Computed properties of CuAuAgIn (P42/mmc)

This crystal was modelled from PdAuAgIn (P42/mmc; itself made from Pd2AuIn by substitution) by replacing Pd by Cu.

The DFT code relaxed the cell in r2SCAN, with the DFT code's soft PAW datasets, plane waves to 500 eV, Gaussian smearing of 0.1 eV. A copy was also relaxed with the hybrid HSE06 and PBEsol.

Computing times, on virtual CPUs of a shared Intel Xeon server
Method | k-points | One run
r2SCAN | 9×9×4 | 1.9 min on 1 CPU
PBEsol | 9×9×4 | 79 s on 1 CPU
r2SCAN+SOC | 9×9×4 | 2.5 min on 6 CPUs
HSE06 | 7×7×3 | 84 s on 4 CPUs
One run is the wall time to compute the 8-atom cell from scratch, at fixed geometry with those k-points, plus any analysis of its bands, orbitals and charges, which differs between methods.

The resistivity is only the part that phonons cause in a perfect, ordered crystal, by the Boltzmann equation with harmonic phonons and no thermal expansion. In tests, half of 74 compounds measured 1.1 to 2 times r2SCAN's value, or 1.2 to 2.1 times PBEsol's, in part from their defects. A quarter measured more, carbides often several times as much, and a few about a third less than was computed. Spin-orbit coupling is left out, and can matter with Au: in tests with Ta, W, Re, Ir and Pt, leaving it out put the resistivity 4 to 36% low. The mean over directions is the inverse of the mean conductivity, and is near a polycrystal's value. HSE06 tends to make a metal's bands too wide and its moments too large, so a GGA is often nearer to measurement.

The crystal is tetragonal (P42/mmc). Its primitive cell in fractional coordinates:
a, b, c = 4.011, 4.011, 8.409 Å; α, β, γ = 90°, 90°, 90°
Cu 0 0 0.25
Cu 0 0 0.75
Ag 0.5 0.5 0.75
Ag 0.5 0.5 0.25
In 0 0.5 0
In 0.5 0 0.5
Au 0 0.5 0.5
Au 0.5 0 0

At 0 K, r2SCAN finds no imaginary vibration in a supercell of 144 atoms, though the machine-learned potential SevenNet-0 finds a vibration that is very soft or unstable.

Property | r2SCAN | HSE06 | PBEsol
Formation energy (eV/atom) | −0.054 | −0.105 | −0.059
Volume per atom (Å³) | 16.91 | 17.18 | 16.49
Resistivity from phonons at 300 K (mean over directions), in μΩ cm | 8.31 | n/a | 7.48
Bulk modulus (GPa) | n/a | n/a | 125

It has no band gap in r2SCAN. It has none in HSE06 either.